Crystal record: NaAg2AlF6 (R-3)

The starting structure is a calculated one, made by putting other elements into a structure from the Materials Project or the Crystallography Open Database and relaxing it with the learned potential PET-OMat.

How was it computed?
Structure relaxed by r2SCAN in our DFT code. Relaxed separately: the hybrid HSE06 (VASP) and PBEsol (our DFT code).

Computing times, on virtual CPUs of a shared AMD EPYC server
Method | k-points | One run
r2SCAN (our DFT code) | 5×5×5 | 25 s on 1 CPU
PBEsol (our DFT code) | 5×5×5 | 19 s on 1 CPU
MS-B86bl (VASP) | 5×5×5 | not given
r2SCAN+rVV10 (our DFT code) | 5×5×5 | 49 s on 1 CPU
r2SCAN0 (our DFT code) | 3×3×3 | 43 s on 1 CPU
HSE06 (VASP) | 3×3×3 | not given
RPA@r2SCAN (VASP) | n/a | not given
One run is the wall time to compute the 10-atom cell from scratch, at fixed geometry with those k-points, plus any analysis of its bands, orbitals and charges, which differs between methods. Semilocal runs correct the energies, forces and stresses of r2SCAN0 (our DFT code) and HSE06 (VASP) for a coarse k-mesh, and a single run's time leaves them out. The RPA's time for a cell covers about twenty starts of its program, on the primitive cell and several k-meshes, which count as one run.

The HSE06 k-mesh is coarse, which can put its gap about 0.05 eV off.

Where are the atoms?
{"space_group": "R-3 (No. 148, hexagonal axes)", "abc_angstrom": [5.624, 5.624, 13.553], "angles": [90, 90, 120], "sites": [["F", "18f", 0.2625, 0.3746, 0.0899], ["Na", "3a", 0, 0, 0], ["Al", "3b", 0, 0, 0.5], ["Ag", "6c", 0, 0, 0.2514]]}

Na has 6 F at 2.23 Å; Al has 6 F at 1.81 Å; Ag has 3 F at 2.40 Å.

What does the calculation predict?
Property | r2SCAN | HSE06 | PBEsol
Band gap (eV) | 2.91 | 4.42 | 2.19
Formation energy (eV/atom) | −2.655 | −2.561 | −2.345
Volume per atom (Å³) | 12.37 | 12.89 | 12.51
Mean static permittivity | 8.4 | n/a | 10.1
Harmonic-mean electron mass (m_e) | 0.520 | 0.530 | 0.503
Long-wavelength refractive index | 1.57 | n/a | 1.63

In r2SCAN the gap is indirect; the valence edge is mainly Ag d. r2SCAN0 typically makes a semiconductor's gap 0.7 eV too wide. The hybrid r2SCAN0 in our DFT code disagrees on the band gap, giving 5.60 eV. The cohesive energies that follow leave out zero-point motion and spin-orbit coupling. Auxiliary-field quantum Monte Carlo (AFQMC, in our DFT code with VASP) gives a cohesive energy of 4.21 ± 0.09 eV/atom at the r2SCAN geometry, while PBEsol gives 4.27, r2SCAN gives 4.20, Hartree-Fock gives 3.05 and the RPA on Hartree-Fock's orbitals gives 3.97.

What is known of its stability?
At 0 K, r2SCAN finds it unstable, with imaginary vibration at the zone centre (down to 26i cm⁻¹). The RPA's numerical error is about 5 meV per atom in a crystal with a clear gap and 15 in one without, or at times three times that, so it doesn't resolve smaller differences. In RPA@r2SCAN (VASP), at the r2SCAN geometry, this crystal's formation energy from the elements is −2.615 eV/atom.